Relaxed structures: Pd2CuSn4

Films of Pd2CuSn4 with (10-11) faces were cut to different thicknesses. Each has the bulk's composition, and bare surfaces. Indices refer to the conventional cell of the ordered crystal (R-3m). The in-plane lattice was held at the bulk's, and all atoms relaxed.

The (10-11) surface of Pd2CuSn4 (R-3m), 3.7 Å film, relaxed in r2SCAN:
7
Lattice="9.4057 0.0079 0 -0.9881 4.1888 0 0 0 15.7866" pbc="T T F"
Sn 3.263 0.77 7.054
Sn 6.717 3.795 7.057
Pd 5.823 1.374 7.659
Cu 8.416 1.985 7.893
Pd 1.602 2.589 8.128
Sn 0.709 0.167 8.73
Sn 4.162 3.193 8.733

The (10-11) surface of Pd2CuSn4 (R-3m), 3.7 Å film, relaxed in PBEsol:
7
Lattice="9.3319 0 0 -0.9839 4.1708 0 0 0 15.7866" pbc="T T F"
Sn 3.244 0.765 7.043
Sn 6.658 3.772 7.051
Pd 5.782 1.364 7.671
Cu 8.348 1.969 7.893
Pd 1.582 2.575 8.115
Sn 0.707 0.167 8.735
Sn 4.12 3.173 8.743

The (10-11) surface of Pd2CuSn4 (R-3m), 7.4 Å film, relaxed in r2SCAN:
14
Lattice="9.4057 0.0079 0 -0.9881 4.1888 0 0 0 19.4631" pbc="T T F"
Sn 3.274 0.772 6.923
Sn 6.898 3.838 7.052
Pd 5.954 1.405 7.767
Pd 1.616 2.592 8.21
Cu 8.424 1.987 8.29
Sn 4.174 3.196 8.577
Sn 0.801 0.189 9.047
Sn 6.623 1.562 10.416
Sn 2.261 2.744 10.886
Cu 7.417 3.961 11.173
Pd 4.819 3.348 11.253
Pd 1.469 0.347 11.696
Sn -0.462 2.102 12.411
Sn 4.15 0.979 12.54

The (10-11) surface of Pd2CuSn4 (R-3m), 7.4 Å film, relaxed in PBEsol:
14
Lattice="9.3319 0 0 -0.9839 4.1708 0 0 0 19.4631" pbc="T T F"
Sn 3.239 0.764 6.944
Sn 6.864 3.821 7.048
Pd 5.903 1.392 7.729
Pd 1.6 2.579 8.203
Cu 8.361 1.972 8.294
Sn 4.158 3.182 8.595
Sn 0.796 0.188 9.094
Sn 6.568 1.549 10.37
Sn 2.222 2.726 10.868
Cu 7.351 3.936 11.169
Pd 4.78 3.329 11.26
Pd 1.462 0.345 11.734
Sn -0.483 2.087 12.415
Sn 4.125 0.973 12.519
